Orthorhombic KLaSb from first principles

This crystal was modelled from KLaBi (Imm2; itself made from Ba2Bi by substitution) by replacing Bi by Sb.

The geometry is from PBEsol (VASP, 450 eV cutoff) under symmetry constraints. Single-point runs followed with LAK (VASP). Values from the machine-learned potential MACE-MPA-0 follow a separate relaxation.

Computing times, on virtual CPUs of a shared server
Method | k-points | One run
PBEsol (VASP) | 7×7×7 | 2.8 min on 2 CPUs
LAK (VASP) | 7×7×7 | 11 min on 2 CPUs
MACE-MPA-0 | n/a | under 1 s on 1 CPU
One run is the wall time to compute the 6-atom cell from scratch, at fixed geometry with those k-points, plus any analysis of its bands, orbitals and charges, which differs between methods.

The density of states is a broadened average over interpolated bands, and can be 20% or more from the value at the Fermi level itself. The k-mesh alone can make changes of about 3% in the density of states, so its trend here is hardly resolved.

The crystal is orthorhombic (Imm2). Its primitive cell in POSCAR format:
KLaSb
1.0
0 -5.1095 0
-4.6615 0 0
2.3308 -2.5548 -8.7582
K La Sb
2 2 2
Direct
0.5032 0.9968 0.9936
0.6762 0.3238 0.6475
0.317 0.683 0.3659
0.003 0.497 0.994
0.8666 0.1334 0.2669
0.134 0.866 0.7321

Property | PBEsol | MACE-MPA-0 | LAK
Formation energy (eV/atom) | −0.494 | −0.532 | n/a
Volume per atom (Å³) | 34.77 | 35.51 | n/a
Bulk modulus (GPa) | n/a | 32 | n/a
Density of states within 0.4 eV of E_F (states/eV per atom) | 0.66 | n/a | 0.48

It has no band gap in PBEsol, and the states at the Fermi level are mainly La d.

At 0 K, MACE-MPA-0 finds it unstable, with imaginary vibration in a supercell of 24 atoms (down to 26i cm⁻¹).